Relaxed structures: Ge

Films of Ge with (11-20) faces were cut to different thicknesses. Hydrogen caps every broken bond. The in-plane lattice was held at the bulk's, and all atoms relaxed.

The (11-20) surface of Ge (R-3), 7.5 Å film, hydrogen-capped, relaxed in PBE (GPAW):
20
Lattice="5.9685 0 0 -1.9895 5.7837 0 0 0 21.8527" pbc="T T F"
H 5.568 0.691 6.17
H 1.94 0.244 7.034
H 3.214 2.816 7.023
Ge 0.504 0.683 7.445
H 0.859 4.102 7.769
Ge 0.27 2.858 8.514
Ge 3.758 2.915 8.491
Ge 3.465 5.233 9.329
Ge 3.466 0.913 9.939
Ge -0.517 5.473 10.883
Ge 0.517 3.203 10.969
Ge 4.492 1.979 11.914
Ge 2.504 3.443 12.524
Ge 1.72 0.034 13.339
Ge 2.211 5.76 13.362
H -0.859 4.573 14.084
Ge 1.486 2.209 14.407
H 4.744 0.076 14.83
H 0.049 2.648 14.818
H 2.39 2.2 15.682

The (11-20) surface of Ge (R-3), 12.5 Å film, hydrogen-capped, relaxed in PBE (GPAW):
28
Lattice="5.9685 0 0 -1.9895 5.7837 0 0 0 26.8633" pbc="T T F"
H 5.569 0.673 6.154
H 1.94 0.249 7.029
H 3.189 2.783 7.059
Ge 0.498 0.677 7.435
H 0.84 4.102 7.722
Ge 0.26 2.863 8.483
Ge 3.748 2.905 8.52
Ge 3.471 5.231 9.332
Ge 3.488 0.909 9.997
Ge 0.549 3.204 10.937
Ge -0.517 5.459 10.904
Ge 4.547 1.989 11.962
Ge 2.546 3.462 12.477
Ge 1.705 0.01 13.394
Ge 2.274 5.774 13.47
Ge 1.433 2.321 14.387
Ge -0.568 3.795 14.902
Ge 3.43 2.58 15.926
Ge 4.496 0.324 15.959
Ge 0.491 4.875 16.866
Ge 0.508 0.552 17.531
Ge 0.231 2.878 18.343
Ge 3.719 2.921 18.38
H 3.139 1.682 19.141
Ge 3.481 5.106 19.429
H 0.79 3.001 19.804
H 2.039 5.534 19.835
H -1.59 5.11 20.709

The (11-20) surface of Ge (R-3), 17.5 Å film, hydrogen-capped, relaxed in PBE (GPAW):
36
Lattice="5.9685 0 0 -1.9895 5.7837 0 0 0 31.8739" pbc="T T F"
H 5.565 0.666 6.157
H 1.938 0.252 7.028
H 3.183 2.792 7.06
Ge 0.496 0.679 7.436
H 0.837 4.105 7.71
Ge 0.257 2.868 8.475
Ge 3.746 2.912 8.52
Ge 3.472 5.236 9.338
Ge 3.487 0.915 9.998
Ge 0.558 3.208 10.928
Ge -0.515 5.461 10.914
Ge 4.557 1.996 11.958
Ge 2.55 3.459 12.477
Ge 1.705 0.002 13.411
Ge 2.275 5.777 13.452
Ge 1.438 2.317 14.39
Ge -0.546 3.795 14.954
Ge 4.528 0.325 15.935
Ge 3.43 2.567 15.938
Ge 0.546 4.88 16.92
Ge 0.551 0.575 17.483
Ge 3.693 2.899 18.422
Ge 0.284 2.89 18.462
Ge 3.419 5.216 19.397
Ge 3.401 0.896 19.916
Ge -0.558 5.468 20.946
Ge 0.515 3.214 20.96
Ge 4.471 1.977 21.876
Ge 2.496 3.439 22.535
Ge 1.732 0.024 23.399
Ge 2.222 5.764 23.354
H -0.837 4.57 24.164
Ge 1.493 2.213 24.438
H 4.775 0.1 24.814
H 0.051 2.64 24.845
H 2.393 2.226 25.717
